Relaxed structures: Sr4N2BrI

In Sr4N2BrI, every N atom was replaced by P or As. Each began in the structure of Sr4N2BrI, and the atoms and the lattice relaxed within its symmetry.

Sr4N2BrI (R-3m), relaxed in LDA (VASP):
{"group": "R-3m", "cell": {"a": 3.884, "c": 44.286}, "sites": [["Br", "3b", 0, 0, 0.5], ["I", "3a", 0, 0, 0], ["N", "6c", 0, 0, 0.2471], ["Sr", "6c", 0, 0, 0.1158], ["Sr", "6c", 0, 0, 0.3899]]}

Sr4N2BrI (R-3m), relaxed in r2SCAN+SOC (our DFT code):
{"group": "R-3m", "cell": {"a": 3.975, "c": 45.228}, "sites": [["Br", "3b", 0, 0, 0.5], ["I", "3a", 0, 0, 0], ["N", "6c", 0, 0, 0.2471], ["Sr", "6c", 0, 0, 0.1154], ["Sr", "6c", 0, 0, 0.3903]]}

Sr4N2BrI (R-3m), relaxed in HISS (our DFT code):
{"group": "R-3m", "cell": {"a": 3.953, "c": 45.123}, "sites": [["Br", "3b", 0, 0, 0.5], ["I", "3a", 0, 0, 0], ["N", "6c", 0, 0, 0.2471], ["Sr", "6c", 0, 0, 0.1152], ["Sr", "6c", 0, 0, 0.3905]]}

Sr4N2BrI (R-3m), relaxed in HSE06 (VASP):
{"group": "R-3m", "cell": {"a": 3.97, "c": 45.357}, "sites": [["Br", "3b", 0, 0, 0.5], ["I", "3a", 0, 0, 0], ["N", "6c", 0, 0, 0.2472], ["Sr", "6c", 0, 0, 0.1152], ["Sr", "6c", 0, 0, 0.3903]]}

Sr4P2BrI (R-3m), relaxed in PBEsol (our DFT code):
{"group": "R-3m", "cell": {"a": 4.438, "c": 45.021}, "sites": [["Br", "3b", 0, 0, 0.5], ["I", "3a", 0, 0, 0], ["P", "6c", 0, 0, 0.2472], ["Sr", "6c", 0, 0, 0.12], ["Sr", "6c", 0, 0, 0.3857]]}

Sr4P2BrI (R-3m), relaxed in r2SCAN+SOC (our DFT code):
{"group": "R-3m", "cell": {"a": 4.499, "c": 45.678}, "sites": [["Br", "3b", 0, 0, 0.5], ["I", "3a", 0, 0, 0], ["P", "6c", 0, 0, 0.2471], ["Sr", "6c", 0, 0, 0.1197], ["Sr", "6c", 0, 0, 0.386]]}

Sr4P2BrI (R-3m), relaxed in HSE06 (VASP):
{"group": "R-3m", "cell": {"a": 4.498, "c": 45.853}, "sites": [["Br", "3b", 0, 0, 0.5], ["I", "3a", 0, 0, 0], ["P", "6c", 0, 0, 0.2473], ["Sr", "6c", 0, 0, 0.1193], ["Sr", "6c", 0, 0, 0.3861]]}

Sr4As2BrI (R-3m), relaxed in PBEsol (our DFT code):
{"group": "R-3m", "cell": {"a": 4.525, "c": 45.031}, "sites": [["As", "6c", 0, 0, 0.2472], ["Br", "3b", 0, 0, 0.5], ["I", "3a", 0, 0, 0], ["Sr", "6c", 0, 0, 0.1208], ["Sr", "6c", 0, 0, 0.3849]]}

Sr4As2BrI (R-3m), relaxed in LDA (VASP):
{"group": "R-3m", "cell": {"a": 4.476, "c": 44.216}, "sites": [["As", "6c", 0, 0, 0.247], ["Br", "3b", 0, 0, 0.5], ["I", "3a", 0, 0, 0], ["Sr", "6c", 0, 0, 0.1214], ["Sr", "6c", 0, 0, 0.3846]]}

Sr4As2BrI (R-3m), relaxed in r2SCAN+SOC (our DFT code):
{"group": "R-3m", "cell": {"a": 4.584, "c": 45.751}, "sites": [["As", "6c", 0, 0, 0.2471], ["Br", "3b", 0, 0, 0.5], ["I", "3a", 0, 0, 0], ["Sr", "6c", 0, 0, 0.1204], ["Sr", "6c", 0, 0, 0.3853]]}

Sr4As2BrI (R-3m), relaxed in HISS (our DFT code):
{"group": "R-3m", "cell": {"a": 4.583, "c": 45.688}, "sites": [["As", "6c", 0, 0, 0.2472], ["Br", "3b", 0, 0, 0.5], ["I", "3a", 0, 0, 0], ["Sr", "6c", 0, 0, 0.1202], ["Sr", "6c", 0, 0, 0.3854]]}

Sr4As2BrI (R-3m), relaxed in HSE06 (VASP):
{"group": "R-3m", "cell": {"a": 4.588, "c": 45.931}, "sites": [["As", "6c", 0, 0, 0.2473], ["Br", "3b", 0, 0, 0.5], ["I", "3a", 0, 0, 0], ["Sr", "6c", 0, 0, 0.1201], ["Sr", "6c", 0, 0, 0.3854]]}
